Relaxed structures: ZnGeAs2

In ZnGeAs2, one Zn atom in 8 was replaced by Be or Rh. All runs used one cell of 32 atoms, in which the atoms and the lattice relaxed.

Be substituting for Zn in ZnGeAs2 (I-42d), 1 in 8, relaxed in r2SCAN (VASP):
{"group": "I-4", "cell": {"a": 7.984, "c": 22.298}, "sites": [["As", "8g", 0.0002, 0.2506, 0.937], ["As", "8g", 0.0007, 0.2482, 0.6882], ["As", "8g", 0.0008, 0.2393, 0.4414], ["As", "8g", 0.0012, 0.7474, 0.1858], ["Be", "2b", 0, 0, 0.5], ["Ge", "4e", 0, 0, 0.248], ["Ge", "4f", 0, 0.5, 0.5007], ["Ge", "8g", 0.2465, 0.753, 0.624], ["Zn", "2a", 0, 0, 0], ["Zn", "2c", 0, 0.5, 0.25], ["Zn", "2d", 0, 0.5, 0.75], ["Zn", "8g", 0.2456, 0.7515, 0.3762]]}

Be substituting for Zn in ZnGeAs2 (I-42d), 1 in 8, relaxed in PBEsol (GPAW):
{"group": "I-4", "cell": {"a": 7.968, "c": 22.266}, "sites": [["As", "8g", 0.0002, 0.254, 0.1857], ["As", "8g", 0.0002, 0.7622, 0.4416], ["As", "8g", 0.0013, 0.7507, 0.9369], ["As", "8g", 0.002, 0.2494, 0.6883], ["Be", "2b", 0, 0, 0.5], ["Ge", "4e", 0, 0, 0.2478], ["Ge", "4f", 0, 0.5, 0.5007], ["Ge", "8g", 0.2464, 0.753, 0.624], ["Zn", "2a", 0, 0, 0], ["Zn", "2c", 0, 0.5, 0.25], ["Zn", "2d", 0, 0.5, 0.75], ["Zn", "8g", 0.245, 0.7518, 0.3763]]}

Rh substituting for Zn in ZnGeAs2 (I-42d), 1 in 8, relaxed in r2SCAN (VASP):
{"group": "I-4", "cell": {"a": 8.063, "c": 22.187}, "sites": [["As", "8g", 0.0007, 0.7481, 0.1864], ["As", "8g", 0.0014, 0.7515, 0.6876], ["As", "8g", 0.0023, 0.2501, 0.9371], ["As", "8g", 0.0044, 0.7549, 0.442], ["Ge", "4e", 0, 0, 0.2489], ["Ge", "4f", 0, 0.5, 0.5015], ["Ge", "8g", 0.2454, 0.2485, 0.3764], ["Rh", "2b", 0, 0, 0.5], ["Zn", "2a", 0, 0, 0], ["Zn", "2c", 0, 0.5, 0.25], ["Zn", "2d", 0, 0.5, 0.75], ["Zn", "8g", 0.2479, 0.251, 0.6246]]}

Rh substituting for Zn in ZnGeAs2 (I-42d), 1 in 8, relaxed in PBEsol (GPAW):
{"group": "I-4", "cell": {"a": 8.045, "c": 22.167}, "sites": [["As", "8g", 0.0001, 0.2531, 0.1865], ["As", "8g", 0.0004, 0.7501, 0.6876], ["As", "8g", 0.0011, 0.2487, 0.9371], ["As", "8g", 0.0071, 0.7563, 0.4418], ["Ge", "4e", 0, 0, 0.2489], ["Ge", "4f", 0, 0.5, 0.5013], ["Ge", "8g", 0.2445, 0.2484, 0.3766], ["Rh", "2b", 0, 0, 0.5], ["Zn", "2a", 0, 0, 0], ["Zn", "2c", 0, 0.5, 0.25], ["Zn", "2d", 0, 0.5, 0.75], ["Zn", "8g", 0.2482, 0.2517, 0.6251]]}
